Relaxed structures: AgAl7

One point defect at a time was put into AgAl7: Al vacancy (site 1 of 4); Ag-on-Al antisite (site 3 of 4); Al vacancy (site 4 of 4). The perfect cell has 32 atoms. Its lattice was held, and the atoms relaxed.

A neutral Al vacancy (site 1 of 4) in AgAl7 (P4/mmm), 32-atom cell, relaxed in r2SCAN:
{"group": "I4/mmm", "cell": {"a": 8.021, "c": 16.083}, "sites": [["Ag", "4d", 0, 0.5, 0.25], ["Ag", "4e", 0, 0, 0.247], ["Al", "2b", 0, 0, 0.5], ["Al", "4c", 0, 0.5, 0], ["Al", "8f", 0.25, 0.25, 0.25], ["Al", "8h", 0.2461, 0.2461, 0], ["Al", "16n", 0, 0.2478, 0.1228], ["Al", "16n", 0, 0.2489, 0.3762]]}

A neutral Al vacancy (site 1 of 4) in AgAl7 (P4/mmm), 32-atom cell, relaxed in PBEsol:
{"group": "I4/mmm", "cell": {"a": 8.043, "c": 16.097}, "sites": [["Ag", "4d", 0, 0.5, 0.25], ["Ag", "4e", 0, 0, 0.2468], ["Al", "2b", 0, 0, 0.5], ["Al", "4c", 0, 0.5, 0], ["Al", "8f", 0.25, 0.25, 0.25], ["Al", "8h", 0.2449, 0.2449, 0], ["Al", "16n", 0, 0.2473, 0.1232], ["Al", "16n", 0, 0.2491, 0.3755]]}

A neutral Ag-on-Al antisite (site 3 of 4) in AgAl7 (P4/mmm), 32-atom cell, relaxed in r2SCAN:
{"group": "I4/mmm", "cell": {"a": 8.021, "c": 16.083}, "sites": [["Ag", "2b", 0, 0, 0.5], ["Ag", "8f", 0.25, 0.25, 0.25], ["Al", "2a", 0, 0, 0], ["Al", "4c", 0, 0.5, 0], ["Al", "4d", 0, 0.5, 0.25], ["Al", "4e", 0, 0, 0.2488], ["Al", "8h", 0.2491, 0.2491, 0], ["Al", "16n", 0, 0.2502, 0.1239], ["Al", "16n", 0, 0.2507, 0.375]]}

A neutral Ag-on-Al antisite (site 3 of 4) in AgAl7 (P4/mmm), 32-atom cell, relaxed in PBEsol:
{"group": "I4/mmm", "cell": {"a": 8.043, "c": 16.097}, "sites": [["Ag", "2b", 0, 0, 0.5], ["Ag", "8f", 0.25, 0.25, 0.25], ["Al", "2a", 0, 0, 0], ["Al", "4c", 0, 0.5, 0], ["Al", "4d", 0, 0.5, 0.25], ["Al", "4e", 0, 0, 0.2489], ["Al", "8h", 0.2497, 0.2497, 0], ["Al", "16n", 0, 0.2501, 0.3745], ["Al", "16n", 0, 0.2504, 0.1247]]}

A neutral Al vacancy (site 4 of 4) in AgAl7 (P4/mmm), 32-atom cell, relaxed in r2SCAN:
{"group": "Imm2", "cell": {"a": 8.021, "b": 8.021, "c": 16.083}, "sites": [["Ag", "4c", 0.2479, 0, 0.2511], ["Ag", "4c", 0.2496, 0, 0.7508], ["Al", "2a", 0, 0, 0.1252], ["Al", "2a", 0, 0, 0.6242], ["Al", "2a", 0, 0, 0.8752], ["Al", "2b", 0, 0.5, 0.126], ["Al", "2b", 0, 0.5, 0.375], ["Al", "2b", 0, 0.5, 0.6229], ["Al", "2b", 0, 0.5, 0.8755], ["Al", "4c", 0.2475, 0, 0.4995], ["Al", "4c", 0.2497, 0.5, 0.4991], ["Al", "4d", 0, 0.2435, 0.2517], ["Al", "4d", 0, 0.2457, 0.4985], ["Al", "4d", 0, 0.2504, 0.9996], ["Al", "4d", 0, 0.2505, 0.7502], ["Al", "8e", 0.2457, 0.2442, 0.3755], ["Al", "8e", 0.2498, 0.2497, 0.1246]]}

A neutral Al vacancy (site 4 of 4) in AgAl7 (P4/mmm), 32-atom cell, relaxed in PBEsol:
{"group": "Imm2", "cell": {"a": 8.043, "b": 8.043, "c": 16.097}, "sites": [["Ag", "4c", 0.2487, 0, 0.2508], ["Ag", "4c", 0.25, 0.5, 0.251], ["Al", "2a", 0, 0, 0.1254], ["Al", "2a", 0, 0, 0.6252], ["Al", "2a", 0, 0, 0.8744], ["Al", "2b", 0, 0.5, 0.1277], ["Al", "2b", 0, 0.5, 0.3738], ["Al", "2b", 0, 0.5, 0.6233], ["Al", "2b", 0, 0.5, 0.8748], ["Al", "4c", 0.247, 0, 0.4995], ["Al", "4c", 0.2494, 0.5, 0.4987], ["Al", "4d", 0, 0.2407, 0.2524], ["Al", "4d", 0, 0.2451, 0.4982], ["Al", "4d", 0, 0.2502, 0.7503], ["Al", "4d", 0, 0.2509, 0.9995], ["Al", "8e", 0.2449, 0.2429, 0.3747], ["Al", "8e", 0.2496, 0.2498, 0.1254]]}
